Relaxed structures: WMoSTe3

One point defect at a time was put into WMoSTe3: S vacancy; Mo vacancy; Te interstitial. The perfect cell has 24 atoms. Its lattice was held, and the atoms relaxed.

WMoSTe3 (P3m1), relaxed in r2SCAN+rVV10:
{"group": "P3m1", "cell": {"a": 3.444, "c": 13.727}, "sites": [["Mo", "1a", 0, 0, 0.7324], ["S", "1c", "2/3", "1/3", 0.6275], ["Te", "1a", 0, 0, 0.1237], ["Te", "1a", 0, 0, 0.3915], ["Te", "1c", "2/3", "1/3", 0.8676], ["W", "1c", "2/3", "1/3", 0.2573]]}

A neutral S vacancy in WMoSTe3 (P3m1), 24-atom cell, spin-polarized, relaxed in r2SCAN+rVV10:
{"group": "P3m1", "cell": {"a": 6.888, "c": 13.727}, "sites": [["Mo", "1c", "2/3", "1/3", 0.733], ["Mo", "3d", 0.1702, 0.3404, 0.7311], ["S", "3d", 0.5012, 0.0025, 0.629], ["Te", "1a", 0, 0, 0.8581], ["Te", "1c", "2/3", "1/3", 0.1247], ["Te", "1c", "2/3", "1/3", 0.3922], ["Te", "3d", 0.0039, 0.502, 0.8679], ["Te", "3d", 0.1665, 0.3331, 0.3922], ["Te", "3d", 0.1666, 0.3332, 0.1243], ["W", "1a", 0, 0, 0.258], ["W", "3d", 0.0002, 0.5001, 0.2582]]}

A neutral S vacancy in WMoSTe3 (P3m1), 24-atom cell, spin-polarized, relaxed in rVV10:
{"group": "P3m1", "cell": {"a": 6.997, "c": 13.767}, "sites": [["Mo", "1c", "2/3", "1/3", 0.7319], ["Mo", "3d", 0.1706, 0.3412, 0.73], ["S", "3d", 0.5012, 0.0024, 0.6273], ["Te", "1a", 0, 0, 0.8584], ["Te", "1c", "2/3", "1/3", 0.1233], ["Te", "1c", "2/3", "1/3", 0.3945], ["Te", "3d", 0.0033, 0.5017, 0.8692], ["Te", "3d", 0.1665, 0.333, 0.3947], ["Te", "3d", 0.1665, 0.3331, 0.1227], ["W", "1a", 0, 0, 0.2585], ["W", "3d", 0.0005, 0.5003, 0.2586]]}

A neutral Mo vacancy in WMoSTe3 (P3m1), 24-atom cell, spin-polarized, relaxed in r2SCAN+rVV10:
{"group": "P3m1", "cell": {"a": 6.888, "c": 13.727}, "sites": [["Mo", "3d", 0.5075, 0.015, 0.7223], ["S", "1b", "1/3", "2/3", 0.6249], ["S", "3d", 0.3266, 0.1633, 0.6323], ["Te", "1a", 0, 0, 0.1257], ["Te", "1a", 0, 0, 0.3935], ["Te", "1b", "1/3", "2/3", 0.855], ["Te", "3d", 0.0008, 0.5004, 0.126], ["Te", "3d", 0.3435, 0.1717, 0.8691], ["Te", "3d", 0.5003, 0.0006, 0.3938], ["W", "1b", "1/3", "2/3", 0.2603], ["W", "3d", 0.3332, 0.1666, 0.2596]]}

A neutral Te interstitial in WMoSTe3 (P3m1), 24-atom cell, relaxed in r2SCAN+rVV10:
{"group": "P3m1", "cell": {"a": 6.888, "c": 13.727}, "sites": [["Mo", "1a", 0, 0, 0.6962], ["Mo", "3d", 0.0046, 0.5023, 0.7142], ["S", "1b", "1/3", "2/3", 0.6119], ["S", "3d", 0.3444, 0.1722, 0.6081], ["Te", "1a", 0, 0, 0.1366], ["Te", "1a", 0, 0, 0.4132], ["Te", "1b", "1/3", "2/3", 0.8537], ["Te", "1c", "2/3", "1/3", 0.9924], ["Te", "3d", 0.0077, 0.5038, 0.1508], ["Te", "3d", 0.3134, 0.1567, 0.841], ["Te", "3d", 0.5026, 0.0051, 0.4108], ["W", "1b", "1/3", "2/3", 0.2846], ["W", "3d", 0.3233, 0.1617, 0.2774]]}

A neutral Te interstitial in WMoSTe3 (P3m1), 24-atom cell, relaxed in rVV10:
{"group": "P3m1", "cell": {"a": 6.997, "c": 13.767}, "sites": [["Mo", "1a", 0, 0, 0.6946], ["Mo", "3d", 0.0057, 0.5028, 0.7147], ["S", "1b", "1/3", "2/3", 0.6117], ["S", "3d", 0.3454, 0.1727, 0.608], ["Te", "1a", 0, 0, 0.1329], ["Te", "1a", 0, 0, 0.4148], ["Te", "1b", "1/3", "2/3", 0.8569], ["Te", "1c", "2/3", "1/3", 0.9915], ["Te", "3d", 0.0091, 0.5046, 0.1491], ["Te", "3d", 0.3117, 0.1558, 0.8424], ["Te", "3d", 0.5029, 0.0058, 0.4118], ["W", "1b", "1/3", "2/3", 0.2849], ["W", "3d", 0.3214, 0.1607, 0.2767]]}
